Crystal record: NbReTe4 (P-6m2)

NbReTe4 was modelled from MoReS4 (P-6m2; itself made from MoS2 by substitution) by replacing S by Te, then replacing Mo by Nb.

Method
The geometry is from rev-vdW-DF2 (VASP, 450 eV cutoff) under symmetry constraints.

Computing times, on virtual CPUs of a shared server
Method | k-points | One run
rev-vdW-DF2 (VASP) | 12×12×3 | 2.5 min on 2 CPUs
One run is the wall time to compute the 6-atom cell from scratch, at fixed geometry with those k-points, plus any analysis of its bands, orbitals and charges, which differs between methods.

A machine-learned potential finds that this structure, once disturbed, distorts and gains at least 40 meV per atom. The density of states is a broadened average over interpolated bands, and can be 20% or more from the value at the Fermi level itself.

Properties
Formation energy (eV/atom): rev-vdW-DF2 gives −0.133
Volume per atom (Å³): rev-vdW-DF2 gives 25.92
Density of states at E_F (states/eV per atom): rev-vdW-DF2 gives 0.82

It has no band gap in rev-vdW-DF2, and the states at the Fermi level are mainly Re d and Nb d.

Structure
Hexagonal, P-6m2 (No. 187), with a = 3.654 Å, c = 13.448 Å
Te 2i (2/3, 1/3, 0.3737), 2h (1/3, 2/3, 0.1367)
Nb 1e (2/3, 1/3, 0)
Re 1d (1/3, 2/3, 1/2)